Relaxed structures: BP

One point defect at a time was put into strained BP: B vacancy; P-on-B antisite; P vacancy. The perfect cell has 32 atoms. Its lattice was held, and the atoms relaxed.

BP (I-4m2), under +1.6% of biaxial strain in the (001) plane, relaxed in PBE (VASP):
{"group": "I-4m2", "cell": {"a": 3.266, "c": 4.515}, "sites": [["B", "2a", 0, 0, 0], ["P", "2d", 0, 0.5, 0.75]]}

A neutral B vacancy in BP (I-4m2), under +1.6% of biaxial strain in the (001) plane, 32-atom cell, spin-polarized, relaxed in PBE (VASP):
{"group": "I-42m", "cell": {"a": 9.238, "c": 9.03}, "sites": [["B", "2b", 0, 0, 0.5], ["B", "4c", 0, 0.5, 0], ["B", "8i", 0.2482, 0.2482, 0.5], ["B", "16j", 0.0003, 0.2492, 0.7519], ["P", "8i", 0.1235, 0.1235, 0.6264], ["P", "8i", 0.1288, 0.1288, 0.1233], ["P", "16j", 0.125, 0.3745, 0.375]]}

A neutral P-on-B antisite in BP (I-4m2), under +1.6% of biaxial strain in the (001) plane, 32-atom cell, relaxed in PBE (VASP):
{"group": "I-42m", "cell": {"a": 9.238, "c": 9.03}, "sites": [["B", "2b", 0, 0, 0.5], ["B", "4c", 0, 0.5, 0], ["B", "8i", 0.246, 0.246, 0.499], ["B", "16j", 0.001, 0.2525, 0.748], ["P", "2a", 0, 0, 0], ["P", "8i", 0.1232, 0.1232, 0.6253], ["P", "8i", 0.1403, 0.1403, 0.1381], ["P", "16j", 0.1243, 0.3754, 0.876]]}

A neutral P vacancy in BP (I-4m2), under +1.6% of biaxial strain in the (001) plane, 32-atom cell, spin-polarized, relaxed in PBE (VASP):
{"group": "I-42m", "cell": {"a": 9.238, "c": 9.03}, "sites": [["B", "8i", 0.1237, 0.1237, 0.3746], ["B", "8i", 0.1372, 0.8628, 0.135], ["B", "16j", 0.1245, 0.375, 0.6246], ["P", "2b", 0, 0, 0.5], ["P", "4c", 0, 0.5, 0], ["P", "8i", 0.2495, 0.2495, 0.5006], ["P", "16j", 0.0007, 0.2489, 0.2483]]}
